Crystal record: Pd5AuSn2 (Amm2)

Pd5AuSn2 was modelled from Cu5AuSn2 (Amm2; itself made from Cu3Sn by substitution) by replacing Cu by Pd.

Method
The geometry is from PBEsol (VASP, 500 eV cutoff) under symmetry constraints. Values from the machine-learned potential PET-OMat-S follow a separate relaxation.

Computing times, on virtual CPUs of a shared server
Method | k-points | One run
PBEsol (VASP) | 9×8×8 | 3.8 min on 2 CPUs
PET-OMat-S | n/a | under 1 s on 1 CPU
One run is the wall time to compute the 8-atom cell from scratch, at fixed geometry with those k-points, plus any analysis of its bands, orbitals and charges, which differs between methods.

The density of states is a broadened average over interpolated bands, and can be 20% or more from the value at the Fermi level itself.

Structure
The crystal is orthorhombic (Amm2). Its primitive cell in JSON:
{"lattice_angstrom": [[4.6295, 0.0, 0.0], [0.0, 2.8614, 4.8495], [0.0, -2.8614, 4.8495]], "species": ["Pd", "Pd", "Pd", "Pd", "Pd", "Sn", "Sn", "Au"], "fractional": [[0.0, 0.1653, 0.6572], [0.5, 0.8385, 0.8385], [0.5, 0.3397, 0.8361], [0.0, 0.6572, 0.1653], [0.5, 0.8361, 0.3397], [0.5, 0.3414, 0.3414], [0.0, 0.6669, 0.6669], [0.0, 0.1549, 0.1549]]}

Stability
At 0 K, PET-OMat-S finds no imaginary vibration in a supercell of 64 atoms.

Properties
Property | Method and value
Formation energy (eV/atom) | PBEsol gives −0.451, PET-OMat-S gives −0.426
Volume per atom (Å³) | PBEsol gives 16.06, PET-OMat-S gives 16.87
Bulk modulus (GPa) | PET-OMat-S gives 138
Density of states at E_F (states/eV per atom) | PBEsol gives 0.37

It has no band gap in PBEsol, and the states at the Fermi level are mainly Pd d.